Crystal record: W2Rh4CuNi (P4/nmm)

This crystal was modelled from WRh2Cu (I4/mmm) by making a 2 + 2 superlattice of Cu and Ni (001) planes.

Structure relaxed by r2SCAN in the program VASP. Relaxed separately: PBEsol (VASP) and the machine-learned potential PET-OMat-S.

Computing times, on virtual CPUs of a shared Intel Xeon server
Method | k-points | One run
r2SCAN (VASP) | 9×9×2 | not given
r2SCAN (GPAW) | 9×9×2 | 11 min on 8 CPUs
PBEsol (VASP) | 9×9×2 | not given
PET-OMat-S | n/a | under 1 s on 1 CPU
One run is the wall time to compute the 16-atom cell from scratch, at fixed geometry with those k-points, plus any analysis of its bands, orbitals and charges, which differs between methods.

The properties listed below are for a state with no moment on Ni. The density of states is a broadened average over interpolated bands, and can be 20% or more from the value at the Fermi level itself.

{"space_group": "P4/nmm (No. 129, origin choice 1)", "abc_angstrom": [3.854, 3.854, 14.614], "angles": [90, 90, 90], "sites": [["Ni", "2c", 0.5, 0, 0.3753], ["Cu", "2c", 0, 0.5, 0.1254], ["Rh", "2b", 0, 0, 0.5], ["Rh", "2a", 0, 0, 0], ["Rh", "4f", 0, 0, 0.2503], ["W", "2c", 0, 0.5, 0.3753], ["W", "2c", 0.5, 0, 0.1254]]}

Property | Method and value
Formation energy (eV/atom) | r2SCAN gives −0.167, PBEsol gives −0.178, PET-OMat-S gives −0.179
Volume per atom (Å³) | r2SCAN gives 13.57, PBEsol gives 13.36, PET-OMat-S gives 13.80
Bulk modulus (GPa) | PET-OMat-S gives 260
Density of states within 0.4 eV of E_F (states/eV per atom) | r2SCAN gives 0.66, PBEsol gives 0.72

It has no band gap in r2SCAN, and the states at the Fermi level are mainly Rh d and Ni d.

At 0 K, PET-OMat-S finds no imaginary vibration in a supercell of 64 atoms.